Relaxed structures: CrFeCl4

Biaxial strain was applied to CrFeCl4 in the (001) plane. Positive strain is tensile. Indices refer to the conventional cell of the ordered crystal (Cm). The atoms and the rest of the lattice relaxed, so that the only stress is the imposed one.

CrFeCl4 (Cm), -2.4% biaxial strain in the (001) plane, spin-polarized, relaxed in rev-vdW-DF2 (VASP):
{"group": "Cm", "cell": {"a": 6.142, "b": 3.375, "c": 11.804, "beta": 93.09}, "sites": [["Cl", "2a", 0.0088, 0.5, 0.4938], ["Cl", "2a", 0.1952, 0, 0.7492], ["Cl", "2a", 0.3243, 0.5, 0.2533], ["Cl", "2a", 0.4716, 0, 0.9984], ["Cr", "2a", 0.3334, 0.5, 0.8738], ["Fe", "2a", 0.1666, 0, 0.3735]]}

CrFeCl4 (Cm), -1.2% biaxial strain in the (001) plane, spin-polarized, relaxed in rev-vdW-DF2 (VASP):
{"group": "Cm", "cell": {"a": 6.22, "b": 3.417, "c": 11.706, "beta": 92.96}, "sites": [["Cl", "2a", 0.0075, 0.5, 0.4933], ["Cl", "2a", 0.1963, 0, 0.7498], ["Cl", "2a", 0.3233, 0.5, 0.2541], ["Cl", "2a", 0.4729, 0, 0.9975], ["Cr", "2a", 0.3346, 0.5, 0.8736], ["Fe", "2a", 0.1654, 0, 0.3736]]}

CrFeCl4 (Cm), +1.2% biaxial strain in the (001) plane, spin-polarized, relaxed in rev-vdW-DF2 (VASP):
{"group": "Cm", "cell": {"a": 6.371, "b": 3.5, "c": 11.503, "beta": 92.9}, "sites": [["Cl", "2a", 0.0081, 0.5, 0.4921], ["Cl", "2a", 0.1956, 0, 0.7513], ["Cl", "2a", 0.3227, 0.5, 0.2551], ["Cl", "2a", 0.4736, 0, 0.9963], ["Cr", "2a", 0.3346, 0.5, 0.8738], ["Fe", "2a", 0.1654, 0, 0.3735]]}

CrFeCl4 (Cm), +2.4% biaxial strain in the (001) plane, spin-polarized, relaxed in rev-vdW-DF2 (VASP):
{"group": "Cm", "cell": {"a": 6.447, "b": 3.541, "c": 11.397, "beta": 92.91}, "sites": [["Cl", "2a", 0.0092, 0.5, 0.4915], ["Cl", "2a", 0.1945, 0, 0.752], ["Cl", "2a", 0.3227, 0.5, 0.2555], ["Cl", "2a", 0.4734, 0, 0.9957], ["Cr", "2a", 0.334, 0.5, 0.8738], ["Fe", "2a", 0.166, 0, 0.3735]]}

CrFeCl4 (Cm), +2.4% biaxial strain in the (001) plane, other dimensions held, spin-polarized, relaxed in rev-vdW-DF2 (VASP):
{"group": "Cm", "cell": {"a": 6.447, "b": 3.541, "c": 11.603, "beta": 93.01}, "sites": [["Cl", "2a", 0.0086, 0.5, 0.4898], ["Cl", "2a", 0.1964, 0, 0.7535], ["Cl", "2a", 0.3212, 0.5, 0.2573], ["Cl", "2a", 0.4737, 0, 0.9941], ["Cr", "2a", 0.3352, 0.5, 0.8737], ["Fe", "2a", 0.1649, 0, 0.3735]]}
